Relaxed structures: RbAg3CdC6N6

One point defect at a time was put into RbAg3CdC6N6: C vacancy; Cd-on-Ag antisite. The perfect cell has 34 atoms. Its lattice was held, and the atoms relaxed.

RbAg3CdC6N6 (P312), relaxed in r2SCAN:
{"group": "P312", "cell": {"a": 7.086, "c": 8.276}, "sites": [["Ag", "3k", 0.1833, 0.3666, 0.5], ["C", "6l", 0.0219, 0.3505, 0.2914], ["Cd", "1e", "2/3", "1/3", 0], ["N", "6l", 0.4077, 0.0716, 0.1728], ["Rb", "1a", 0, 0, 0]]}

A neutral C vacancy in RbAg3CdC6N6 (P312), 34-atom cell, spin-polarized, relaxed in r2SCAN:
33
Lattice="7.0863 0 0 -3.5431 6.1369 0 0 0 16.5524" pbc="T T T"
Cd 0.11 3.925 0.045
Rb -3.4 6.036 0.075
N -1.706 3.902 1.462
N 0.996 5.491 1.483
N 1.015 2.182 1.864
C 4.745 3.915 2.434
C 1.155 6.119 2.447
C 1.352 1.641 2.841
Ag 5.046 1.086 4.146
Ag 3.62 4.007 4.149
Ag 1.954 0.632 4.574
C 5.617 2.124 5.825
C 2.417 4.183 5.806
N -1.078 5.827 6.346
N 1.742 4.297 6.744
N -1.08 2.688 6.763
Cd -0.164 4.402 8.09
Rb 0 0.237 8.178
N -1.927 4.317 9.643
N 0.804 5.949 9.565
N 0.824 2.719 9.736
C 4.632 0.314 10.573
C 4.585 4.161 10.64
C 1.209 2.171 10.689
Ag 1.876 1.141 12.37
Ag 5.183 1.172 12.361
Ag 3.565 3.931 12.412
C 2.424 0.037 14.048
C 5.878 1.93 14.143
C 2.541 3.887 14.196
N -0.838 5.561 14.996
N -0.791 2.348 15.143
N 1.956 3.892 15.199

A neutral C vacancy in RbAg3CdC6N6 (P312), 34-atom cell, spin-polarized, relaxed in PBEsol:
33
Lattice="7.0648 0 0 -3.5324 6.1183 0 0 0 16.3786" pbc="T T T"
Rb 0.03 0.063 0.15
N -1.713 3.924 1.351
N 0.899 5.503 1.436
N 1.035 1.906 2.083
C 4.765 3.894 2.361
C 1.055 6.115 2.419
C 1.399 1.372 3.06
Ag 4.928 1.064 4.107
Ag 3.736 3.95 4.103
Ag 2.031 0.38 4.715
C 2.52 4.103 5.718
C 5.56 2.041 5.765
N -0.994 5.625 6.427
N -1.054 2.557 6.712
N 1.826 4.207 6.653
Cd -0.077 4.266 8.017
Rb 0.041 0.129 8.078
N 0.874 2.704 9.501
N 0.866 5.865 9.475
N -1.861 4.239 9.581
C 4.629 0.312 10.471
C 1.285 2.204 10.474
C 4.604 4.1 10.574
Ag 1.938 1.287 12.162
Ag 5.109 1.255 12.199
Ag 3.544 3.922 12.291
C 2.362 0.249 13.852
C 5.805 2.045 13.93
C 2.478 3.988 14.011
N -0.955 5.758 14.825
N -0.825 2.491 14.918
N 1.848 4.059 14.992
Cd -0.058 4.208 16.231

A neutral Cd-on-Ag antisite in RbAg3CdC6N6 (P312), 34-atom cell, relaxed in r2SCAN:
{"group": "C2", "cell": {"a": 7.086, "b": 12.274, "c": 16.552, "beta": 90.0}, "sites": [["Ag", "2a", 0, 0.1781, 0], ["Ag", "4c", 0.222, 0.9229, 0.5015], ["Ag", "4c", 0.2225, 0.4026, 0.9992], ["C", "4c", 0.1451, 0.1679, 0.6006], ["C", "4c", 0.1487, 0.8418, 0.6035], ["C", "4c", 0.1592, 0.4831, 0.1041], ["C", "4c", 0.1608, 0.172, 0.1028], ["C", "4c", 0.1954, 0.8282, 0.1056], ["C", "4c", 0.1974, 0.5015, 0.6014], ["Cd", "2b", 0, 0.2564, 0.5], ["Cd", "4c", 0.0069, 0.6605, 0.2524], ["N", "4c", 0.1082, 0.7968, 0.6628], ["N", "4c", 0.1255, 0.5285, 0.1638], ["N", "4c", 0.1458, 0.5418, 0.6609], ["N", "4c", 0.1478, 0.7869, 0.1653], ["N", "4c", 0.2329, 0.1503, 0.6585], ["N", "4c", 0.2498, 0.1675, 0.1615], ["Rb", "4c", 0.0042, 0.997, 0.2433]]}

A neutral Cd-on-Ag antisite in RbAg3CdC6N6 (P312), 34-atom cell, relaxed in PBEsol:
{"group": "C2", "cell": {"a": 7.065, "b": 12.237, "c": 16.379, "beta": 90.0}, "sites": [["Ag", "2b", 0, 0.183, 0.5], ["Ag", "4c", 0.2151, 0.9198, 0.9991], ["Ag", "4c", 0.216, 0.4005, 0.4993], ["C", "4c", 0.1425, 0.1732, 0.1011], ["C", "4c", 0.1475, 0.8396, 0.1015], ["C", "4c", 0.1563, 0.4821, 0.6034], ["C", "4c", 0.159, 0.174, 0.6025], ["C", "4c", 0.1971, 0.8277, 0.6049], ["C", "4c", 0.199, 0.4986, 0.1021], ["Cd", "2a", 0, 0.2585, 0], ["Cd", "4c", 0.0064, 0.6604, 0.7523], ["N", "4c", 0.1072, 0.7958, 0.1624], ["N", "4c", 0.1257, 0.5295, 0.6638], ["N", "4c", 0.1443, 0.7871, 0.6652], ["N", "4c", 0.1454, 0.5416, 0.1615], ["N", "4c", 0.2318, 0.1526, 0.1592], ["N", "4c", 0.249, 0.1667, 0.662], ["Rb", "4c", 0.0021, 0.9967, 0.7438]]}
